Orthorhombic Co4NiAg from first principles

The starting structure is that of Co (Im-3m), with 1/6 of the Co replaced by Ag and 1/6 of the Co replaced by Ni in one ordered arrangement.

How was it computed?
The geometry is from PBEsol (VASP, 500 eV cutoff) under symmetry constraints. Single-point runs followed with rMS-RPBEl (VASP). Values from the machine-learned potential PET-OMat-S and r2SCAN (GPAW) follow a separate relaxation.

Computing times, on virtual CPUs of a shared Intel Xeon server
Method | k-points | One run
PBEsol (VASP) | 10×10×10 | not given
rMS-RPBEl (VASP) | 10×10×10 | not given
r2SCAN (GPAW) | 10×10×10 | 18 min on 8 CPUs
PET-OMat-S | n/a | under 1 s on 1 CPU
PBEsol+DMFT (w2dynamics) | 10×10×10 | not given
One run is the wall time to compute the 6-atom cell from scratch, at fixed geometry with those k-points, plus any analysis of its bands, orbitals and charges, which differs between methods. DMFT's k-points and times are for primitive cells, which can have fewer atoms, and one run covers its bands and all the iterations of its loop.

rMS-RPBEl is a regularised meta-GGA “made simple”, meant for molecules on metals. The density of states is a broadened average over interpolated bands, and can be 20% or more from the value at the Fermi level itself. The spins were started parallel, and another order may lie lower.

Where are the atoms?
The crystal is orthorhombic (Amm2). Its primitive cell in fractional coordinates:
a, b, c = 3.611, 5.562, 5.562 Å; α, β, γ = 37.93°, 90°, 90°
Co 0 0.9876 0.9876
Co 0.5 0.8395 0.8395
Co 0.5 0.1729 0.1729
Co 0 0.3419 0.3419
Ni 0.5 0.4932 0.4932
Ag 0 0.6648 0.6648

What does the calculation predict?
Property | Method and value
Formation energy (eV/atom) | PBEsol gives 0.214, PET-OMat-S gives 0.208, r2SCAN gives 0.182
Spin moment per atom (μB) | PBEsol gives 1.21, rMS-RPBEl gives 1.30, r2SCAN gives 1.36
Volume per atom (Å³) | PBEsol gives 11.45, PET-OMat-S gives 12.01, r2SCAN gives 11.94
Bulk modulus (GPa) | PET-OMat-S gives 163
Density of states within 0.4 eV of E_F (states/eV per atom) | PBEsol gives 1.05, rMS-RPBEl gives 0.72, r2SCAN gives 0.68

It has no band gap in PBEsol, and the states at the Fermi level are mainly Co d. Dynamical mean-field theory (PBEsol+DMFT in w2dynamics; U = 7.3 eV and J = 0.88 eV on Co d; U = 8.5 eV and J = 0.93 eV on Ni d) describes the paramagnet at 600 K. Such results depend on U and J. The paramagnet is a metal whose quasiparticles are damped, so its mass enhancement is rough. It has a mass enhancement of 3.4 and unscreened d moments of up to 1.4 μB.

What is known of its stability?
At 0 K, PET-OMat-S finds no imaginary vibration in a supercell of 48 atoms. In PBEsol it is unstable against its elements.